Relaxed structures: Ga4TeSe2S

In Ga4TeSe2S, one S atom in 4 was replaced by Cl or Bi. All runs used one cell of 32 atoms, in which the atoms and the lattice relaxed.

Ga4TeSe2S (R3m), relaxed in PBE+D3(BJ) (GPAW):
{"group": "R3m", "cell": {"a": 3.824, "c": 47.53}, "sites": [["Ga", "3a", 0, 0, 0.0275], ["Ga", "3a", 0, 0, 0.4746], ["Ga", "3a", 0, 0, 0.5263], ["Ga", "3a", 0, 0, 0.9761], ["S", "3a", 0, 0, 0.8806], ["Se", "3a", 0, 0, 0.3853], ["Se", "3a", 0, 0, 0.7836], ["Te", "3a", 0, 0, 0.2801]]}

Cl substituting for S in Ga4TeSe2S (R3m), 1 in 4, spin-polarized, relaxed in PBE+D3(BJ) (GPAW):
{"group": "R3m", "cell": {"a": 7.695, "c": 47.402}, "sites": [["Cl", "3a", 0, 0, 0.3754], ["Ga", "3a", 0, 0, 0.0276], ["Ga", "3a", 0, 0, 0.4764], ["Ga", "3a", 0, 0, 0.528], ["Ga", "3a", 0, 0, 0.9752], ["Ga", "9b", 0.1671, 0.3342, 0.861], ["Ga", "9b", 0.1674, 0.3348, 0.8094], ["Ga", "9b", 0.1702, 0.3404, 0.3073], ["Ga", "9b", 0.1916, 0.3832, 0.3583], ["S", "9b", 0.1676, 0.3352, 0.7158], ["Se", "3a", 0, 0, 0.2851], ["Se", "3a", 0, 0, 0.8851], ["Se", "9b", 0.0006, 0.5003, 0.8855], ["Se", "9b", 0.1686, 0.3372, 0.6166], ["Te", "3a", 0, 0, 0.7806], ["Te", "9b", 0.1673, 0.3345, 0.1135]]}

Bi substituting for S in Ga4TeSe2S (R3m), 1 in 4, relaxed in PBE+D3(BJ) (GPAW):
{"group": "R3m", "cell": {"a": 7.751, "c": 47.345}, "sites": [["Bi", "3a", 0, 0, 0.3896], ["Ga", "3a", 0, 0, 0.0246], ["Ga", "3a", 0, 0, 0.4767], ["Ga", "3a", 0, 0, 0.5283], ["Ga", "3a", 0, 0, 0.9726], ["Ga", "9b", 0.0016, 0.5008, 0.5284], ["Ga", "9b", 0.0051, 0.5025, 0.4766], ["Ga", "9b", 0.1676, 0.3352, 0.307], ["Ga", "9b", 0.1677, 0.3353, 0.3593], ["S", "9b", 0.1668, 0.3336, 0.7113], ["Se", "3a", 0, 0, 0.2833], ["Se", "3a", 0, 0, 0.8861], ["Se", "9b", 0, 0.5, 0.2824], ["Se", "9b", 0.0005, 0.5002, 0.8855], ["Te", "3a", 0, 0, 0.7797], ["Te", "9b", 0.0019, 0.501, 0.7813]]}
